Relaxed structures: Ba2ZrSnO6

One point defect at a time was put into Ba2ZrSnO6: O vacancy (next to 2 Zr); Ba interstitial. The perfect cell has 30 atoms. Its lattice was held, and the atoms relaxed.

A neutral O vacancy (next to 2 Zr) in Ba2ZrSnO6 (P4/mmm), 30-atom cell, relaxed in PBE (VASP):
{"group": "C2/m", "cell": {"a": 11.922, "b": 8.399, "c": 9.405, "beta": 108.05}, "sites": [["Ba", "4e", 0.25, 0.25, 0], ["Ba", "8j", 0.0823, 0.2485, 0.3337], ["O", "2d", 0, 0.5, 0.5], ["O", "4g", 0, 0.249, 0], ["O", "4i", 0.0801, 0, 0.8297], ["O", "4i", 0.0819, 0.5, 0.8313], ["O", "4i", 0.1684, 0.5, 0.1621], ["O", "4i", 0.1687, 0, 0.1641], ["O", "4i", 0.2478, 0, 0.4982], ["O", "8j", 0.1651, 0.2494, 0.6648], ["Sn", "2a", 0, 0, 0], ["Sn", "4i", 0.1662, 0.5, 0.6664], ["Zr", "2b", 0, 0.5, 0], ["Zr", "4i", 0.1689, 0, 0.6682]]}

A neutral Ba interstitial in Ba2ZrSnO6 (P4/mmm), 30-atom cell, relaxed in PBE (VASP):
31
Lattice="5.9391 0 4.2307 0 5.9391 4.2307 -5.9391 -5.9391 4.2307" pbc="T T T"
O -1.537 -1.353 1.864
Sn 0 0 2.115
O 1.537 1.353 2.367
O -2.97 -2.97 4.231
Ba -0.005 -2.98 4.241
O -0.359 0.002 4.171
Ba 2.97 0 4.231
Ba 0 2.97 4.231
O 1.579 -1.342 6.086
O 1.536 1.482 6.095
O 4.491 1.535 6.146
Zr 2.967 -2.939 6.299
O -4.684 -1.899 6.321
O -1.246 -1.895 6.317
Ba -2.97 0 6.346
Sn 0.002 0.012 6.275
Zr 2.97 2.97 6.346
Zr -2.967 -3 6.393
O -1.255 1.899 6.371
O 1.449 4.405 6.546
O -1.579 -4.598 6.606
O 4.403 4.458 6.597
Ba 2.947 0.02 7.68
O 2.958 2.678 8.424
Ba 0.005 -2.959 8.451
O -2.958 -2.678 8.499
O -5.58 -0.002 8.521
O 0 0 8.461
Ba -2.947 -0.02 9.243
Sn -0.002 -0.012 10.648
O 1.246 1.895 10.606
